Relaxed structures: ZrSSe

Films of ZrSSe with (110) faces were cut to different thicknesses. Each has the bulk's composition, and bare surfaces. Indices refer to the conventional cell of the ordered crystal (Imma). On the cubic axes of the simpler crystal in which S and Se aren't told apart, (110) is of the type {100}. The in-plane lattice was held at the bulk's, and all atoms relaxed.

The (110) surface of ZrSSe (Imma), 5.3 Å film, relaxed in r2SCAN (VASP):
12
Lattice="7.5253 0.0099 0 -0.0777 7.5249 0 0 0 15.8736" pbc="T T F"
Se 3.604 3.864 6.336
Se 0 0.066 6.412
S 3.505 0.093 6.579
S 0.072 3.816 6.559
Zr 1.792 2.107 6.889
Zr 1.741 5.531 6.876
Zr 3.834 0.09 8.984
Zr 7.258 0.078 8.997
S 1.8 1.779 9.295
S 5.485 5.914 9.314
Se 5.569 1.922 9.538
Se 1.735 5.798 9.462

The (110) surface of ZrSSe (Imma), 5.3 Å film, relaxed in PBE (VASP):
12
Lattice="7.5384 0.0142 0 -0.0736 7.538 0 0 0 15.8736" pbc="T T F"
Se 3.61 3.874 6.313
Se 7.536 0.088 6.398
S 3.505 0.099 6.565
S 0.069 3.829 6.559
Zr 1.792 2.115 6.901
Zr 1.744 5.543 6.879
Zr 3.844 0.088 8.973
Zr 7.272 0.079 8.994
S 1.808 1.777 9.308
S 5.503 5.923 9.315
Se 1.749 5.808 9.476
Se 5.581 1.926 9.56

The (110) surface of ZrSSe (Imma), 8.0 Å film, relaxed in r2SCAN (VASP):
18
Lattice="7.5253 0.0099 0 -0.0777 7.5249 0 0 0 18.5482" pbc="T T F"
Se 3.596 3.847 6.298
S 0.092 3.797 6.496
Se 7.496 0.055 6.577
S 3.5 0.069 6.737
Zr 1.743 5.565 6.846
Zr 1.797 2.076 6.851
Se 5.539 2.061 9.118
S 5.471 5.854 9.242
Zr 3.66 0.106 9.274
Zr 7.423 0.111 9.274
S 1.772 1.883 9.306
Se 1.703 5.676 9.43
Zr 5.5 2.172 11.703
Zr 5.446 5.662 11.697
S 3.821 0.144 11.811
Se 7.35 0.167 11.971
S 7.151 3.94 12.052
Se 3.647 3.89 12.25

The (110) surface of ZrSSe (Imma), 8.0 Å film, relaxed in PBE (VASP):
18
Lattice="7.5384 0.0142 0 -0.0736 7.538 0 0 0 18.5482" pbc="T T F"
Se 3.607 3.852 6.28
S 0.097 3.806 6.485
Se 7.506 0.06 6.568
S 3.505 0.069 6.732
Zr 1.8 2.079 6.857
Zr 1.751 5.576 6.851
Se 5.548 2.074 9.104
S 5.485 5.867 9.234
Zr 3.667 0.108 9.274
Zr 7.436 0.115 9.274
S 1.775 1.888 9.314
Se 1.712 5.68 9.444
Zr 5.508 2.179 11.697
Zr 5.46 5.676 11.692
S 3.829 0.148 11.816
Se 7.366 0.171 11.98
S 7.163 3.948 12.063
Se 3.653 3.903 12.268

The (110) surface of ZrSSe (Imma), 10.7 Å film, relaxed in r2SCAN (VASP):
24
Lattice="7.5253 0.0099 0 -0.0777 7.5249 0 0 0 21.2228" pbc="T T F"
Se 3.552 3.87 6.229
Se 7.497 0.085 6.538
S 0.05 3.822 6.592
S 3.504 0.096 6.729
Zr 1.714 5.581 6.83
Zr 1.771 2.099 6.861
Zr 3.695 0.11 9.21
Zr 7.345 0.119 9.25
S 1.784 1.876 9.297
Se 5.545 2.078 9.269
Se 1.709 5.719 9.406
S 5.478 5.886 9.366
Se 3.542 3.907 11.817
S 3.743 0.152 11.857
S 7.224 3.947 11.925
Se 7.46 0.186 11.954
Zr 5.48 1.963 11.973
Zr 5.436 5.838 12.013
Zr 3.404 3.911 14.393
Zr 7.447 3.937 14.361
S 5.424 5.646 14.494
S 1.664 2.226 14.631
Se 5.444 2.114 14.685
Se 1.671 5.728 14.994

The (110) surface of ZrSSe (Imma), 10.7 Å film, relaxed in PBE (VASP):
24
Lattice="7.5384 0.0142 0 -0.0736 7.538 0 0 0 21.2228" pbc="T T F"
Se 3.552 3.875 6.186
Se 7.51 0.092 6.522
S 0.048 3.831 6.602
S 3.511 0.097 6.723
Zr 1.719 5.591 6.832
Zr 1.772 2.1 6.865
Zr 3.702 0.112 9.204
Zr 7.351 0.122 9.253
S 1.793 1.879 9.302
Se 5.56 2.096 9.263
Se 1.724 5.726 9.419
S 5.496 5.899 9.361
Se 3.547 3.924 11.804
S 3.75 0.16 11.861
S 7.238 3.963 11.921
Se 7.484 0.194 11.96
Zr 5.489 1.963 11.97
Zr 5.448 5.851 12.019
Zr 3.412 3.918 14.391
Zr 7.459 3.945 14.358
S 5.435 5.66 14.499
S 1.671 2.227 14.621
Se 5.457 2.121 14.701
Se 1.675 5.731 15.037
